Crystal record: K3YCl6 (R-3)

The starting structure is a calculated one from the Open Quantum Materials Database.

How was it computed?
The geometry is from PBEsol (VASP, 450 eV cutoff) under symmetry constraints. Values from the hybrid HSE06 (VASP) and the machine-learned potential PET-MAD-S 1.6+D3(BJ) follow a separate relaxation.

Computing times, on virtual CPUs of a shared AMD EPYC server
Method | k-points | One run
PBEsol (VASP) | 4×4×4 | not given
r2SCAN (GPAW) | 4×4×4 | 4 min on 8 CPUs
TM (VASP) | 4×4×4 | not given
DD-r2SCANH (VASP) | 3×3×3 | not given
HSE06 (VASP) | 2×2×2 | not given
PET-MAD-S 1.6+D3(BJ) | n/a | under 1 s on 1 CPU
One run is the wall time to compute the 10-atom cell from scratch, at fixed geometry with those k-points, plus any analysis of its bands, orbitals and charges, which differs between methods. One run of DD-r2SCANH (VASP) leaves out the run for its permittivity. Semilocal runs correct the energies, forces and stresses of HSE06 (VASP) for a coarse k-mesh, and a single run's time leaves them out.

The HSE06 k-mesh is coarse, which can put its gap about 0.05 eV off.

Where are the atoms?
The crystal is trigonal (R-3). Its primitive cell in extended XYZ format, in Å:
10
Lattice="3.8788 2.2394 6.1371 -3.8788 2.2394 6.1371 0 -4.4788 6.1371" pbc="T T T"
Cl -0.844 1.937 10.757
Cl 0.844 -1.937 7.655
Cl -1.255 -1.7 10.757
Cl 1.255 1.7 7.655
Cl 2.1 -0.237 10.757
Cl -2.1 0.237 7.655
K 0 0 0
K 0 0 5.171
K 0 0 13.24
Y 0 0 9.206

K has 6 Cl at 3.08 to 3.26 Å; Y has 6 Cl at 2.62 Å.

What is known of its stability?
At 0 K, PBEsol finds no imaginary vibration at the zone centre.

What does the calculation predict?
Property | Method and value
Band gap (eV) | PBEsol gives 5.39, HSE06 gives 6.70
Formation energy (eV/atom) | PBEsol gives −2.164, HSE06 gives −2.278, PET-MAD-S 1.6+D3(BJ) gives −2.511
Volume per atom (Å³) | PBEsol gives 31.98, HSE06 gives 33.44, PET-MAD-S 1.6+D3(BJ) gives 31.92
Mean static permittivity | PBEsol gives 6.0
Bulk modulus (GPa) | PBEsol gives 16, PET-MAD-S 1.6+D3(BJ) gives 17
Harmonic-mean electron mass (m_e) | PBEsol gives 0.666, HSE06 gives 0.482

In PBEsol the valence edge is mainly Cl p. In GPAW, PBEsol gives a harmonic-mean electron mass of 0.896 m_e. The hybrid DD-r2SCANH in the program VASP disagrees on the band gap, giving 8.91 eV.